Orthorhombic BaCaF2Cl2 from first principles

BaCaF2Cl2 was built from SrFCl (P4/nmm) by replacing Sr by Ca, then replacing 50% of the Ca by Ba in an ordered pattern.

Method
The geometry is from PBE (our DFT code, 420 eV cutoff) under symmetry constraints. Single-point runs followed with the hybrid PBE0@PBE (GPAW). Values from the machine-learned potential PET-MAD-S 1.6 follow a separate relaxation.

Computing times, on virtual CPUs of a shared Intel Xeon (Granite Rapids) server
Method | k-points | One run
PBE (our DFT code) | 5×5×5 | 26 s on 1 CPU
PBE0@PBE (GPAW) | 3×3×3 | not given
PET-MAD-S 1.6 | n/a | under 1 s on 1 CPU
One run is the wall time to compute the 12-atom cell from scratch, at fixed geometry with those k-points, plus any analysis of its bands, orbitals and charges, which differs between methods.

A machine-learned potential finds that this structure, once disturbed, distorts and gains at least 6 meV per atom.

Structure
The crystal is orthorhombic (Imma). Its primitive cell in fractional coordinates:
a, b, c = 6.026, 5.906, 8.394 Å; α, β, γ = 110.6°, 111.03°, 90°
F 0.0239 0.5 0
F 0.4761 0 0
F 0.0239 0 0
F 0.4761 0.5 0
Cl 0.0764 0.0764 0.6527
Cl 0.5747 0.5747 0.6494
Cl 0.4236 0.9236 0.3473
Cl 0.9253 0.4253 0.3506
Ba 0.641 0.141 0.7821
Ba 0.859 0.859 0.2179
Ca 0.1689 0.6689 0.8378
Ca 0.3311 0.3311 0.1622

Ca has 4 F at 2.33 Å.

Properties
Property | Method and value
Band gap (eV) | PBE gives 5.55, PBE0@PBE gives 7.66
Formation energy (eV/atom) | PBE gives −3.207, PET-MAD-S 1.6 gives −3.559
Volume per atom (Å³) | PBE gives 21.52, PET-MAD-S 1.6 gives 20.87
Harmonic-mean electron mass (m_e) | PBE gives 0.455
Mean electronic permittivity | PBE gives 2.92

In PBE the gap is direct in this ordered cell; the valence edge is mainly Cl p; the conduction edge is mainly Cl s and Ca s.

Stability
At 0 K, PBE finds it unstable against strain.